Relaxed structures: Sr2CeO4

Films of Sr2CeO4 with (100) faces were cut to different thicknesses. Each has the bulk's composition, and bare surfaces. The in-plane lattice was held at the bulk's, and all atoms relaxed.

The (100) surface of Sr2CeO4 (Pbam), 6.1 Å film, relaxed in HSE06:
14
Lattice="10.3641 0 0 0 3.5937 0 0 0 18.7821" pbc="T T F"
O 0.72 0 6.895
O 8.298 1.797 7.291
Sr 3.015 0 7.515
Ce 10.273 1.797 7.918
Sr 7.114 0 8.257
O 2.089 1.797 8.666
O 4.767 0 9.228
O 9.949 0 9.554
O 7.272 1.797 10.116
Sr 1.931 0 10.525
Ce 5.09 1.797 10.864
Sr 8.197 0 11.267
O 3.116 1.797 11.491
O 5.902 0 11.887

The (100) surface of Sr2CeO4 (Pbam), 6.1 Å film, relaxed in PBEsol:
14
Lattice="10.2618 0 0 0 3.594 0 0 0 18.7821" pbc="T T F"
O 0.733 0 6.884
O 8.165 1.797 7.284
Sr 3.008 0 7.503
Ce 10.169 1.797 7.908
Sr 7.046 0 8.281
O 2.094 1.797 8.651
O 4.701 0 9.273
O 9.832 0 9.509
O 7.225 1.797 10.131
Sr 1.915 0 10.501
Ce 5.038 1.797 10.874
Sr 8.138 0 11.279
O 3.034 1.797 11.498
O 5.864 0 11.898

The (100) surface of Sr2CeO4 (Pbam), 6.1 Å film, relaxed in r2SCAN:
14
Lattice="10.3376 0 0 0 3.6169 0 0 0 18.7821" pbc="T T F"
O 0.734 0 6.856
O 8.236 1.808 7.271
Sr 3.031 0 7.489
Ce 10.244 1.808 7.885
Sr 7.101 0 8.284
O 2.101 1.808 8.643
O 4.736 0 9.264
O 9.905 0 9.518
O 7.27 1.808 10.139
Sr 1.932 0 10.498
Ce 5.075 1.808 10.897
Sr 8.2 0 11.294
O 3.067 1.808 11.511
O 5.902 0 11.926

The (100) surface of Sr2CeO4 (Pbam), 9.1 Å film, relaxed in HSE06:
21
Lattice="10.3641 0 0 0 3.5937 0 0 0 21.8147" pbc="T T F"
O 0.93 0 6.706
O 8.349 1.797 7.21
Sr 3.137 0 7.606
Ce -0.001 1.797 7.649
Sr 7.321 0 8.377
O 2.112 1.797 8.681
O 9.889 0 9.193
O 4.878 0 9.406
O 7.212 1.797 10.22
Sr 1.728 0 10.488
Ce 5.182 1.797 10.907
Sr 8.636 0 11.327
O 3.152 1.797 11.595
O 5.486 0 12.409
O 0.475 0 12.622
O 8.252 1.797 13.134
Sr 3.043 0 13.437
Sr 7.227 0 14.209
Ce 0.001 1.797 14.166
O 2.016 1.797 14.604
O 9.434 0 15.109

The (100) surface of Sr2CeO4 (Pbam), 9.1 Å film, relaxed in PBEsol:
21
Lattice="10.2618 0 0 0 3.594 0 0 0 21.8147" pbc="T T F"
O 0.951 0 6.727
O 8.238 1.797 7.219
Sr 3.139 0 7.61
Ce 0.012 1.797 7.67
Sr 7.248 0 8.383
O 2.127 1.797 8.691
O 9.796 0 9.197
O 4.835 0 9.421
O 7.178 1.797 10.211
Sr 1.723 0 10.488
Ce 5.131 1.797 10.907
Sr 8.539 0 11.327
O 3.084 1.797 11.603
O 5.427 0 12.394
O 0.466 0 12.618
O 8.135 1.797 13.123
Sr 3.014 0 13.432
Ce 10.25 1.797 14.145
Sr 7.123 0 14.205
O 2.024 1.797 14.595
O 9.31 0 15.088

The (100) surface of Sr2CeO4 (Pbam), 9.1 Å film, relaxed in r2SCAN:
21
Lattice="10.3376 0 0 0 3.6169 0 0 0 21.8147" pbc="T T F"
O 0.947 0 6.686
O 8.303 1.808 7.19
Sr 3.156 0 7.583
Ce 0.005 1.808 7.636
Sr 7.303 0 8.371
O 2.131 1.808 8.672
O 9.863 0 9.186
O 4.866 0 9.401
O 7.218 1.808 10.21
Sr 1.731 0 10.478
Ce 5.169 1.808 10.907
Sr 8.606 0 11.337
O 3.119 1.808 11.604
O 5.472 0 12.414
O 0.475 0 12.628
O 8.207 1.808 13.142
Sr 3.035 0 13.444
Sr 7.182 0 14.231
Ce 10.332 1.808 14.179
O 2.035 1.808 14.624
O 9.391 0 15.128

The (100) surface of Sr2CeO4 (Pbam), 12.1 Å film, relaxed in HSE06:
28
Lattice="10.3641 0 0 0 3.5937 0 0 0 24.8473" pbc="T T F"
O 0.87 0 6.752
O 8.334 1.797 7.195
Sr 3.07 0 7.603
Ce 10.321 1.797 7.71
Sr 7.299 0 8.334
O 2.08 1.797 8.744
O 9.835 0 9.247
O 4.862 0 9.267
O 7.164 1.797 10.17
Sr 1.648 0 10.557
Ce 5.123 1.797 10.756
Sr 8.464 0 11.39
O 3.133 1.797 11.645
O 5.529 0 12.169
O 0.347 0 12.678
O 8.315 1.797 13.203
Sr 3.282 0 13.458
Ce 10.305 1.797 14.091
Sr 6.83 0 14.29
O 1.982 1.797 14.677
O 4.652 0 15.6
O 10.044 0 15.58
O 7.262 1.797 16.103
Sr 2.117 0 16.513
Ce 5.139 1.797 17.137
Sr 8.252 0 17.244
O 3.152 1.797 17.652
O 6.052 0 18.095

The (100) surface of Sr2CeO4 (Pbam), 12.1 Å film, relaxed in PBEsol:
28
Lattice="10.2618 0 0 0 3.594 0 0 0 24.8473" pbc="T T F"
O 0.881 0 6.778
O 8.218 1.797 7.209
Sr 3.065 0 7.614
Ce 10.225 1.797 7.737
Sr 7.217 0 8.346
O 2.091 1.797 8.761
O 4.813 0 9.297
O 9.737 0 9.256
O 7.117 1.797 10.167
Sr 1.639 0 10.564
Ce 5.063 1.797 10.768
Sr 8.369 0 11.388
O 3.06 1.797 11.666
O 5.468 0 12.179
O 0.337 0 12.668
O 8.191 1.797 13.181
Sr 3.238 0 13.459
Ce 10.194 1.797 14.079
Sr 6.77 0 14.283
O 1.986 1.797 14.68
O 4.606 0 15.591
O 9.944 0 15.551
O 7.222 1.797 16.086
Sr 2.086 0 16.501
Ce 5.094 1.797 17.11
Sr 8.196 0 17.233
O 3.087 1.797 17.638
O 6.012 0 18.069

The (100) surface of Sr2CeO4 (Pbam), 12.1 Å film, relaxed in r2SCAN:
28
Lattice="10.3376 0 0 0 3.6169 0 0 0 24.8473" pbc="T T F"
O 0.879 0 6.725
O 8.284 1.808 7.167
Sr 3.084 0 7.574
Ce 10.296 1.808 7.691
Sr 7.273 0 8.32
O 2.097 1.808 8.73
O 9.805 0 9.233
O 4.846 0 9.264
O 7.163 1.808 10.152
Sr 1.652 0 10.542
Ce 5.105 1.808 10.757
Sr 8.433 0 11.383
O 3.097 1.808 11.656
O 5.519 0 12.178
O 0.35 0 12.669
O 8.265 1.808 13.191
Sr 3.264 0 13.464
Ce 10.273 1.808 14.091
Sr 6.82 0 14.306
O 1.994 1.808 14.695
O 4.636 0 15.614
O 10.014 0 15.583
O 7.266 1.808 16.117
Sr 2.104 0 16.527
Ce 5.128 1.808 17.156
Sr 8.253 0 17.273
O 3.115 1.808 17.68
O 6.048 0 18.122

The (100) surface of Sr2CeO4 (Pbam), 15.2 Å film, relaxed in HSE06:
35
Lattice="10.3641 0 0 0 3.5937 0 0 0 27.8799" pbc="T T F"
O 0.921 0 6.736
O 8.367 1.797 7.176
Sr 3.119 0 7.592
Ce 10.361 1.797 7.692
Sr 7.327 0 8.307
O 2.13 1.797 8.73
O 9.873 0 9.208
O 4.878 0 9.307
O 7.198 1.797 10.141
Sr 1.737 0 10.527
Ce 5.175 1.797 10.793
Sr 8.487 0 11.34
O 3.189 1.797 11.697
O 5.598 0 12.206
O 0.399 0 12.553
O 8.354 1.797 13.155
Sr 3.371 0 13.516
Ce 0 1.797 13.94
Sr 6.993 0 14.364
O 2.011 1.797 14.725
O 9.965 0 15.326
O 4.766 0 15.673
O 7.175 1.797 16.183
Sr 1.877 0 16.54
Ce 5.189 1.797 17.087
Sr 8.627 0 17.353
O 3.166 1.797 17.739
O 5.486 0 18.573
O 0.491 0 18.672
O 8.234 1.797 19.15
Sr 3.037 0 19.573
Ce 0.003 1.797 20.188
Sr 7.246 0 20.287
O 1.997 1.797 20.704
O 9.443 0 21.144

The (100) surface of Sr2CeO4 (Pbam), 15.2 Å film, relaxed in PBEsol:
35
Lattice="10.2618 0 0 0 3.594 0 0 0 27.8799" pbc="T T F"
O 0.935 0 6.772
O 8.255 1.797 7.202
Sr 3.117 0 7.612
Ce 0.008 1.797 7.73
Sr 7.247 0 8.33
O 2.143 1.797 8.756
O 9.783 0 9.231
O 4.831 0 9.345
O 7.154 1.797 10.145
Sr 1.735 0 10.544
Ce 5.12 1.797 10.815
Sr 8.404 0 11.346
O 3.119 1.797 11.729
O 5.54 0 12.224
O 0.396 0 12.559
O 8.244 1.797 13.136
Sr 3.329 0 13.525
Ce 0 1.797 13.94
Sr 6.932 0 14.355
O 2.018 1.797 14.743
O 9.866 0 15.321
O 4.722 0 15.656
O 7.143 1.797 16.151
Sr 1.858 0 16.534
Ce 5.141 1.797 17.065
Sr 8.527 0 17.336
O 3.108 1.797 17.734
O 5.431 0 18.534
O 0.479 0 18.649
O 8.119 1.797 19.124
Sr 3.015 0 19.55
Ce 10.254 1.797 20.15
Sr 7.144 0 20.268
O 2.006 1.797 20.678
O 9.327 0 21.108

The (100) surface of Sr2CeO4 (Pbam), 15.2 Å film, relaxed in r2SCAN:
35
Lattice="10.3376 0 0 0 3.6169 0 0 0 27.8799" pbc="T T F"
O 0.935 0 6.705
O 8.323 1.808 7.146
Sr 3.137 0 7.558
Ce 0.004 1.808 7.67
Sr 7.304 0 8.291
O 2.151 1.808 8.711
O 9.851 0 9.193
O 4.866 0 9.299
O 7.201 1.808 10.119
Sr 1.745 0 10.507
Ce 5.162 1.808 10.789
Sr 8.467 0 11.329
O 3.156 1.808 11.703
O 5.59 0 12.21
O 0.408 0 12.547
O 8.313 1.808 13.136
Sr 3.353 0 13.516
Ce 0 1.808 13.94
Sr 6.985 0 14.364
O 2.024 1.808 14.744
O 9.929 0 15.333
O 4.747 0 15.67
O 7.181 1.808 16.177
Sr 1.871 0 16.551
Ce 5.176 1.808 17.091
Sr 8.592 0 17.373
O 3.137 1.808 17.761
O 5.471 0 18.581
O 0.486 0 18.687
O 8.186 1.808 19.169
Sr 3.033 0 19.589
Ce 10.334 1.808 20.21
Sr 7.2 0 20.321
O 2.015 1.808 20.734
O 9.403 0 21.174
